Computed properties of CaAl2Te4 (P-42m)

This crystal was modelled from ZnAl2Te4 (P-42m) by replacing Zn by Ca.

Our DFT code relaxed the cell in HSE06, with our DFT code's soft PAW datasets, plane waves to 420 eV, Gaussian smearing of 0.02 eV. That geometry also served for r2SCAN+rVV10 (VASP). A copy was also relaxed with r2SCAN (our DFT code) and the machine-learned potential PET-OMAD-S.

Computing times, on virtual CPUs of a shared AMD EPYC server
Method | k-points | One run
HSE06 (our DFT code) | 5×5×5 | 66 s on 4 CPUs
r2SCAN (our DFT code) | 5×5×5 | 44 s on 1 CPU
r2SCAN+rVV10 (VASP) | 5×5×5 | not given
mBEEF (VASP) | 5×5×5 | not given
SCAN0 (VASP) | 3×3×3 | not given
PET-OMAD-S | n/a | 1.3 s on 1 CPU
One run is the wall time to compute the 7-atom cell from scratch, at fixed geometry with those k-points, plus any analysis of its bands, orbitals and charges, which differs between methods. Semilocal runs correct the energies, forces and stresses of SCAN0 (VASP) for a coarse k-mesh, and a single run's time leaves them out.

A machine-learned potential finds that this structure, once disturbed, distorts and gains at least 24 meV per atom. Spin-orbit coupling is left out of the properties listed below, though the crystal holds Te.

The crystal is tetragonal (P-42m). Its primitive cell in extended XYZ format, in Å:
7
Lattice="5.9725 0 0 0 5.9725 0 0 0 7.2474" pbc="T T T"
Al 2.986 0 3.624
Al 0 2.986 3.624
Ca 0 0 0
Te 1.6 1.6 2.049
Te 1.6 4.372 5.198
Te 4.372 4.372 2.049
Te 4.372 1.6 5.198

Ca has 4 Te at 3.05 Å; Al has 4 Te at 2.64 Å.

Property | HSE06 | r2SCAN | PET-OMAD-S | r2SCAN+rVV10
Band gap (eV) | 1.96 | 1.61 | n/a | 1.55
Formation energy (eV/atom) | −0.839 | −0.839 | −0.622 | n/a
Volume per atom (Å³) | 36.93 | 36.92 | 35.72 | n/a
Bulk modulus (GPa) | 28 | n/a | 25 | n/a
Harmonic-mean electron mass (m_e) | n/a | 0.233 | n/a | 0.227
Shear modulus (GPa) | 6 | n/a | 5 | n/a

In HSE06 the gap is indirect. SCAN0 typically makes a semiconductor's gap 0.7 eV too wide. The hybrid SCAN0 in the program VASP disagrees on the band gap, giving 2.80 eV.

At 0 K, PBEsol in the program VASP finds almost no stiffness against one strain.